Relaxed structures: AgInV2O6

Hydrostatic pressure was applied to AgInV2O6. The atoms and the lattice relaxed at each pressure.

AgInV2O6 (P4/mmm), at 4 GPa, spin-polarized, relaxed in PBEsol (VASP):
{"group": "P4/mmm", "cell": {"a": 3.736, "c": 7.503}, "sites": [["Ag", "1a", 0, 0, 0], ["In", "1b", 0, 0, 0.5], ["O", "1c", 0.5, 0.5, 0], ["O", "1d", 0.5, 0.5, 0.5], ["O", "4i", 0, 0.5, 0.2576], ["V", "2h", 0.5, 0.5, 0.244]]}

AgInV2O6 (P4/mmm), at 8 GPa, spin-polarized, relaxed in PBEsol (VASP):
{"group": "P4/mmm", "cell": {"a": 3.715, "c": 7.456}, "sites": [["Ag", "1a", 0, 0, 0], ["In", "1b", 0, 0, 0.5], ["O", "1c", 0.5, 0.5, 0], ["O", "1d", 0.5, 0.5, 0.5], ["O", "4i", 0, 0.5, 0.2581], ["V", "2h", 0.5, 0.5, 0.2443]]}

AgInV2O6 (P4/mmm), at 16 GPa, spin-polarized, relaxed in PBEsol (VASP):
{"group": "P4/mmm", "cell": {"a": 3.678, "c": 7.376}, "sites": [["Ag", "1a", 0, 0, 0], ["In", "1b", 0, 0, 0.5], ["O", "1c", 0.5, 0.5, 0], ["O", "1d", 0.5, 0.5, 0.5], ["O", "4i", 0, 0.5, 0.2589], ["V", "2h", 0.5, 0.5, 0.2446]]}
